Relaxed structures from a DFT study of interstitial Cl in BP (F-43m)

They can include metastable forms and reference structures, such as a clean host or a free molecule. Learned potentials proposed many of the starting structures, and made any amorphous part.

A periodic cell (B27ClP27, net moment 1 μB), relaxed in DD-RSH-CAM:
55
Lattice="-6.8043 0 6.8043 0 6.8043 6.8043 -6.8043 6.8043 0" pbc="T T T"
Cl -6.721 6.881 1.112
B -4.515 2.291 2.266
B -6.81 4.482 2.331
B -9.125 6.8 2.334
P -3.38 3.424 3.39
P -5.65 5.71 3.391
P -7.898 7.959 3.39
B -4.513 0.024 4.533
B -6.782 2.289 4.536
B -4.523 4.57 4.523
B -6.779 6.83 4.546
B -9.037 9.087 4.522
B -9.056 4.552 4.567
P -3.391 5.702 5.647
P -10.17 7.953 5.648
P -7.906 10.221 5.647
P -5.657 3.437 5.65
P -7.915 5.694 5.668
P -5.645 7.965 5.669
B -4.469 2.334 6.735
B -2.299 4.507 6.739
B -9.028 2.26 6.827
B -11.348 4.581 6.825
B -6.776 4.565 6.806
B -9.045 6.833 6.806
B -4.515 6.823 6.807
B -6.787 9.093 6.806
P -7.889 3.422 7.934
P -10.187 5.719 7.934
P -5.644 5.692 7.937
P -3.379 7.939 7.94
P -7.917 7.965 7.937
P -5.67 10.23 7.938
P -10.182 10.231 7.969
P -12.081 8.33 8.179
P -8.272 12.145 8.173
B -9.053 4.556 9.063
B -6.781 6.828 9.067
B -11.219 6.872 9.149
B -9.036 9.091 9.097
B -13.539 9.196 9.145
B -11.323 11.376 9.097
P -7.916 5.692 10.184
P -10.144 7.968 10.242
P -5.648 7.961 10.197
P -7.916 10.202 10.243
P -12.444 10.269 10.241
P -10.21 12.497 10.243
B -6.778 4.544 11.311
B -9.065 6.828 11.311
B -11.307 9.106 11.367
P -7.975 7.984 12.362
P -12.422 12.442 12.359
P -10.182 10.23 12.51
B -7.019 6.585 13.085
